Relaxed structures: Fe2Bi5O12

In Fe2Bi5O12, one O atom in 24 (site 3 of 4) was replaced by S or Se. All runs used one cell of 38 atoms, in which the atoms and the lattice relaxed.

Fe2Bi5O12 (P-1), spin-polarized, not the ground state, relaxed in r2SCAN:
{"group": "P-1", "cell": {"a": 5.857, "b": 6.941, "c": 7.377, "alpha": 105.08, "beta": 90.07, "gamma": 114.93}, "sites": [["Bi", "1a", 0, 0, 0], ["Bi", "2i", 0.3074, 0.615, 0.6616], ["Bi", "2i", 0.3119, 0.6237, 0.146], ["Fe", "2i", 0.2368, 0, 0.5], ["O", "2i", 0.0007, 0.0032, 0.6733], ["O", "2i", 0.0993, 0.6967, 0.4265], ["O", "2i", 0.1015, 0.6981, 0.9221], ["O", "2i", 0.4026, 0.3032, 0.5734], ["O", "2i", 0.4034, 0.3019, 0.0777], ["O", "2i", 0.4979, 0.998, 0.6661]]}

Fe2Bi5O12 (started in P-1), spin-polarized, not the ground state, relaxed in PBEsol (doubtful: it relaxed to a cell whose proportions differ from the given one's by over 8%):
{"group": "C2/m", "cell": {"a": 12.544, "b": 5.838, "c": 7.35, "beta": 106.71}, "sites": [["Bi", "2c", 0, 0, 0.5], ["Bi", "4i", 0.1888, 0.5, 0.3528], ["Bi", "4i", 0.1928, 0.5, 0.8394], ["Fe", "4g", 0, 0.2378, 0], ["O", "4i", 0.0011, 0, 0.1718], ["O", "4i", 0.0012, 0.5, 0.8349], ["O", "8j", 0.1518, 0.2514, 0.5787], ["O", "8j", 0.1525, 0.2519, 0.0748]]}

S substituting for O (site 3 of 4) in Fe2Bi5O12 (P-1), 1 in 24, spin-polarized, not the ground state, relaxed in PBEsol (doubtful: it relaxed to a cell whose proportions differ from the given one's by over 8%):
38
Lattice="6.2924 -2.8636 0.0314 4.2821 3.0129 7.1681 -2.1472 -5.8602 7.0811" pbc="T T T"
O 5.558 -2.887 2.343
Bi 1.712 -2.921 2.409
O 3.535 -1.382 2.991
O 3.452 -4.348 3.146
Fe 5.233 -4.232 3.571
Fe 5.291 -1.458 3.572
O 0.723 -1.421 4.032
O 7.045 -1.356 4.049
Bi 2.484 0.044 4.614
O 4.887 0.085 4.747
O 4.911 -5.754 4.758
O 4.931 -2.815 4.792
Bi 0.706 -2.816 5.966
Bi 6.852 0.095 6.136
O 2.502 -4.328 6.506
O 8.539 -1.428 6.458
O 2.592 -1.361 6.636
Bi 4.079 2.706 7.052
Bi 4.231 -2.848 7.16
S -0.673 -4.343 7.605
O 6.142 -4.247 7.73
O 5.925 -1.352 7.754
O 6.192 1.503 7.818
Bi 1.587 -5.922 8.168
Bi 7.845 -2.86 8.212
O 3.523 -5.719 9.542
O 3.527 -2.83 9.509
O 3.605 0.103 9.572
Bi 5.959 -5.622 9.721
O 1.36 -4.336 10.139
O 7.769 -4.184 10.221
Fe 3.132 -4.227 10.702
Fe 3.226 -1.435 10.74
O 4.871 -4.273 11.291
O 4.967 -1.384 11.297
O 2.753 -2.856 11.922
Bi 6.796 -2.772 11.913
O 6.703 -4.444 13.736

Se substituting for O (site 3 of 4) in Fe2Bi5O12 (P-1), 1 in 24, spin-polarized, not the ground state, relaxed in r2SCAN (doubtful: the cells may differ in a second way, such as a distortion that only some of them made, so their differences needn't come from the stated change):
38
Lattice="6.2727 -2.9432 0.1052 4.3436 3.0823 7.3145 -2.1028 -6.1167 7.2308" pbc="T T T"
O 2.032 -1.607 0.755
Bi 1.684 -3.025 2.418
O 5.518 -3.008 2.646
O 3.587 -1.398 3.022
O 3.431 -4.504 3.359
Fe 5.269 -4.463 3.694
Fe 5.255 -1.623 3.835
O 0.766 -1.546 4.076
O 7.042 -1.377 4.099
Bi 2.46 0.125 4.587
Bi 2.495 -5.855 4.84
O 4.902 0.035 4.784
O 4.921 -5.973 4.873
O 4.964 -3.049 5.136
Bi 0.82 -2.912 6.108
Bi 6.881 0.059 6.324
O 2.526 -4.396 6.489
O 8.531 -1.51 6.532
O 2.699 -1.493 6.96
Bi 4.054 2.651 7.11
Bi 4.314 -2.994 7.299
Se -0.626 -4.586 7.744
O 5.872 -1.368 7.865
O 6.278 -4.422 8.063
Bi 1.686 -6.321 8.356
Bi 7.957 -3.056 8.439
O 3.723 -5.547 9.594
O 3.742 0.433 9.572
O 3.563 -2.978 9.939
Bi 6.03 -5.783 9.974
O 1.397 -4.617 10.378
O 7.891 -4.302 10.447
Fe 3.222 -4.503 10.923
Fe 3.237 -1.647 11.158
O 4.91 -4.505 11.594
O 5.013 -1.469 11.592
O 2.685 -3.202 12.295
O 6.771 -4.846 14.156

Se substituting for O (site 3 of 4) in Fe2Bi5O12 (P-1), 1 in 24, spin-polarized, not the ground state, relaxed in PBEsol (doubtful):
38
Lattice="6.298 -2.8327 0.0455 4.3217 3.0282 7.2376 -2.1577 -5.8433 7.1237" pbc="T T T"
O 1.918 -1.493 0.674
Bi 1.704 -2.909 2.426
O 5.562 -2.86 2.364
O 3.55 -1.359 2.998
O 3.452 -4.308 3.214
Fe 5.24 -4.184 3.61
Fe 5.313 -1.439 3.597
O 0.735 -1.407 4.026
O 7.063 -1.327 4.073
Bi 2.498 0.061 4.619
O 4.928 -5.711 4.797
O 4.952 -2.778 4.832
O 4.895 0.105 4.78
Bi 0.778 -2.78 5.987
Bi 6.847 0.119 6.2
O 2.499 -4.289 6.518
O 8.522 -1.392 6.465
O 2.68 -1.337 6.765
Bi 4.07 2.646 7.065
Bi 4.273 -2.819 7.27
Se -0.797 -4.248 7.624
O 6.263 -4.206 7.845
O 5.909 -1.318 7.819
Bi 1.582 -5.925 8.22
Bi 7.917 -2.825 8.306
O 3.523 -5.666 9.626
O 3.562 -2.805 9.599
O 3.65 0.12 9.673
Bi 6.009 -5.539 9.856
O 1.351 -4.301 10.239
O 7.828 -4.117 10.308
Fe 3.145 -4.196 10.79
Fe 3.268 -1.405 10.844
O 4.869 -4.235 11.402
O 5.007 -1.358 11.41
O 2.752 -2.828 12.024
Bi 6.856 -2.708 12.029
O 6.697 -4.435 13.871
